Relaxed structures: Pb2STe

The S and Te atoms of Pb2STe were arranged in different patterns on the sites that they share. All patterns used one cell of 16 atoms with 8 of these sites, and the atoms and the lattice relaxed.

Pb2STe (R-3m), R-3m order with 25% unlike pairs, relaxed in HSE06 (VASP):
{"group": "R-3m", "cell": {"a": 4.407, "c": 43.197}, "sites": [["Pb", "3a", 0, 0, 0], ["Pb", "3b", 0, 0, 0.5], ["Pb", "6c", 0, 0, 0.2419], ["S", "6c", 0, 0, 0.1287], ["Te", "6c", 0, 0, 0.3789]]}

Pb2STe (R-3m), R-3m order with 25% unlike pairs, relaxed in PBEsol (VASP):
{"group": "R-3m", "cell": {"a": 4.362, "c": 42.694}, "sites": [["Pb", "3a", 0, 0, 0], ["Pb", "3b", 0, 0, 0.5], ["Pb", "6c", 0, 0, 0.2415], ["S", "6c", 0, 0, 0.1289], ["Te", "6c", 0, 0, 0.3791]]}

Pb2STe (R-3m), R-3m order with 25% unlike pairs, relaxed in r2SCAN (VASP):
{"group": "R-3m", "cell": {"a": 4.422, "c": 43.263}, "sites": [["Pb", "3a", 0, 0, 0], ["Pb", "3b", 0, 0, 0.5], ["Pb", "6c", 0, 0, 0.2417], ["S", "6c", 0, 0, 0.1289], ["Te", "6c", 0, 0, 0.379]]}

Pb2STe (R-3m), R3m order with 50% unlike pairs, relaxed in HSE06 (VASP):
{"group": "R-3m", "cell": {"a": 4.407, "c": 21.597}, "sites": [["Pb", "6c", 0, 0, 0.2416], ["S", "3b", 0, 0, 0.5], ["Te", "3a", 0, 0, 0]]}

Pb2STe (R-3m), R3m order with 50% unlike pairs, relaxed in PBEsol (VASP):
{"group": "R-3m", "cell": {"a": 4.364, "c": 21.326}, "sites": [["Pb", "6c", 0, 0, 0.2412], ["S", "3b", 0, 0, 0.5], ["Te", "3a", 0, 0, 0]]}

Pb2STe (R-3m), R3m order with 50% unlike pairs, relaxed in r2SCAN (VASP):
{"group": "R-3m", "cell": {"a": 4.423, "c": 21.615}, "sites": [["Pb", "6c", 0, 0, 0.2415], ["S", "3b", 0, 0, 0.5], ["Te", "3a", 0, 0, 0]]}

Pb2STe (R-3m), R-3m order with 38% unlike pairs, relaxed in HSE06 (VASP):
{"group": "R-3m", "cell": {"a": 4.407, "c": 86.421}, "sites": [["Pb", "3a", 0, 0, 0], ["Pb", "3b", 0, 0, 0.5], ["Pb", "6c", 0, 0, 0.129], ["Pb", "6c", 0, 0, 0.2502], ["Pb", "6c", 0, 0, 0.379], ["S", "6c", 0, 0, 0.0643], ["S", "6c", 0, 0, 0.1856], ["Te", "6c", 0, 0, 0.3105], ["Te", "6c", 0, 0, 0.4393]]}

Pb2STe (R-3m), R-3m order with 38% unlike pairs, relaxed in PBEsol (VASP):
{"group": "R-3m", "cell": {"a": 4.363, "c": 85.358}, "sites": [["Pb", "3a", 0, 0, 0], ["Pb", "3b", 0, 0, 0.5], ["Pb", "6c", 0, 0, 0.1292], ["Pb", "6c", 0, 0, 0.2502], ["Pb", "6c", 0, 0, 0.3793], ["S", "6c", 0, 0, 0.0644], ["S", "6c", 0, 0, 0.1855], ["Te", "6c", 0, 0, 0.3104], ["Te", "6c", 0, 0, 0.4394]]}

Pb2STe (R-3m), R-3m order with 38% unlike pairs, relaxed in r2SCAN (VASP):
{"group": "R-3m", "cell": {"a": 4.423, "c": 86.489}, "sites": [["Pb", "3a", 0, 0, 0], ["Pb", "3b", 0, 0, 0.5], ["Pb", "6c", 0, 0, 0.1291], ["Pb", "6c", 0, 0, 0.2502], ["Pb", "6c", 0, 0, 0.3791], ["S", "6c", 0, 0, 0.0644], ["S", "6c", 0, 0, 0.1856], ["Te", "6c", 0, 0, 0.3105], ["Te", "6c", 0, 0, 0.4394]]}

Pb2STe (R3m), R3m order with 38% unlike pairs, relaxed in HSE06 (VASP):
{"group": "R3m", "cell": {"a": 4.407, "c": 86.417}, "sites": [["Pb", "3a", 0, 0, 0.003], ["Pb", "3a", 0, 0, 0.1241], ["Pb", "3a", 0, 0, 0.253], ["Pb", "3a", 0, 0, 0.374], ["Pb", "3a", 0, 0, 0.5031], ["Pb", "3a", 0, 0, 0.6238], ["Pb", "3a", 0, 0, 0.745], ["Pb", "3a", 0, 0, 0.8739], ["S", "3a", 0, 0, 0.0597], ["S", "3a", 0, 0, 0.1884], ["S", "3a", 0, 0, 0.6884], ["S", "3a", 0, 0, 0.9384], ["Te", "3a", 0, 0, 0.3134], ["Te", "3a", 0, 0, 0.4346], ["Te", "3a", 0, 0, 0.5634], ["Te", "3a", 0, 0, 0.8135]]}

Pb2STe (R3m), R3m order with 38% unlike pairs, relaxed in PBEsol (VASP):
{"group": "R3m", "cell": {"a": 4.363, "c": 85.348}, "sites": [["Pb", "3a", 0, 0, 0.1262], ["Pb", "3a", 0, 0, 0.2553], ["Pb", "3a", 0, 0, 0.3762], ["Pb", "3a", 0, 0, 0.4967], ["Pb", "3a", 0, 0, 0.626], ["Pb", "3a", 0, 0, 0.7468], ["Pb", "3a", 0, 0, 0.876], ["Pb", "3a", 0, 0, 0.9968], ["S", "3a", 0, 0, 0.0616], ["S", "3a", 0, 0, 0.3115], ["S", "3a", 0, 0, 0.8115], ["S", "3a", 0, 0, 0.9404], ["Te", "3a", 0, 0, 0.1864], ["Te", "3a", 0, 0, 0.4365], ["Te", "3a", 0, 0, 0.5655], ["Te", "3a", 0, 0, 0.6866]]}

Pb2STe (R3m), R3m order with 38% unlike pairs, relaxed in r2SCAN (VASP):
{"group": "R3m", "cell": {"a": 4.423, "c": 86.484}, "sites": [["Pb", "3a", 0, 0, 0.0031], ["Pb", "3a", 0, 0, 0.124], ["Pb", "3a", 0, 0, 0.2531], ["Pb", "3a", 0, 0, 0.374], ["Pb", "3a", 0, 0, 0.5031], ["Pb", "3a", 0, 0, 0.6238], ["Pb", "3a", 0, 0, 0.7449], ["Pb", "3a", 0, 0, 0.8738], ["S", "3a", 0, 0, 0.0596], ["S", "3a", 0, 0, 0.1885], ["S", "3a", 0, 0, 0.6885], ["S", "3a", 0, 0, 0.9385], ["Te", "3a", 0, 0, 0.3135], ["Te", "3a", 0, 0, 0.4345], ["Te", "3a", 0, 0, 0.5635], ["Te", "3a", 0, 0, 0.8136]]}
